Crystal record: V7Fe3B8 (P6/mmm)

The starting structure is that of Ta7Fe3B8 (P6/mmm), with Ta replaced by V.

VASP relaxed the atoms and the lattice in PBE, with PBE PAW potentials (B, V_pv, Fe_pv), a 520 eV cutoff, Gaussian smearing of 0.1 eV and 4×4×9 k-points along the computed cell's own vectors. The spins are collinear and spin–orbit coupling is left out, so no moment has an orbital part. An atom's moment is the part within a sphere round it, so the atoms' moments needn't add up to the cell's. In a test, such moments on V to Ni lay typically 0.2 to 0.4 μB from measured ordered moments. In a test, a search of spin orders like the one below ended with antiparallel spins for three in four known antiferromagnets, and with parallel ones for seven in eight ferromagnets.

Computing times, on virtual CPUs of a shared Intel Xeon server
Method | k-points | Work | Runs | Total CPU time
PBE (VASP) | 4×4×9 | 1 cell of 18 atoms, relaxed | 6 | 99 min
A total includes any relaxation, mostly from another method's geometry, and further runs for band edges, spin states, other properties or references, whose cells and meshes can differ.

The PBE formation energy is against the pure elements, each relaxed by the same method, and has no fitted corrections. In a test on known compounds, such values lay typically 0.05 eV per atom from measured enthalpies, and over 0.18 in one case of ten. It doesn't show whether the crystal is stable against other compounds.

The crystal is hexagonal (P6/mmm). Its 18-atom cell in JSON:
{"lattice_angstrom": [[7.8914, 0.0, 0.0], [-3.9457, 6.8341, 0.0], [0.0, 0.0, 3.0565]], "species": ["B", "B", "B", "B", "B", "B", "B", "B", "V", "V", "V", "V", "V", "V", "V", "Fe", "Fe", "Fe"], "fractional": [[0.3333, 0.6667, 0.5], [0.6667, 0.3333, 0.5], [0.2223, 0.0, 0.5], [0.2223, 0.2223, 0.5], [0.0, 0.2223, 0.5], [0.7777, 0.0, 0.5], [0.7777, 0.7777, 0.5], [0.0, 0.7777, 0.5], [0.0, 0.0, 0.0], [0.2122, 0.4243, 0.0], [0.7878, 0.2122, 0.0], [0.5757, 0.7878, 0.0], [0.7878, 0.5757, 0.0], [0.2122, 0.7878, 0.0], [0.4243, 0.2122, 0.0], [0.5, 0.0, 0.5], [0.5, 0.5, 0.5], [0.0, 0.5, 0.5]]}

Spin moments in μB, in the same order of atoms:
PBE: −0.01 −0.01 −0.02 −0.02 0.01 −0.02 −0.02 0.01 0.07 0.04 0.04 0.09 0.04 0.04 0.09 1.54 1.54 −1.61

Property | Method and value
Net spin moment of the 18-atom cell | PBE gives 1.83 μB
Formation energy | PBE gives −0.690 eV/atom
Volume | PBE gives 9.16 Å³ per atom

In PBE the state given has antiparallel spins that don't cancel, and no gap or one of under 0.1 eV. Its spins started with sizes of 3 μB on Fe. The crystal was first relaxed from a start with parallel spins, and one other pattern of signs was then tried at that geometry. That lay 10 meV per atom of Fe below the first state, so it was relaxed in its turn and is the one given. The first had parallel spins, with a net moment of 5.69 μB for this cell. So small a difference leaves the true order open. The relaxation kept the symmetry of the atoms and their starting spins. Any distortions of under 0.02 Å were then averaged out.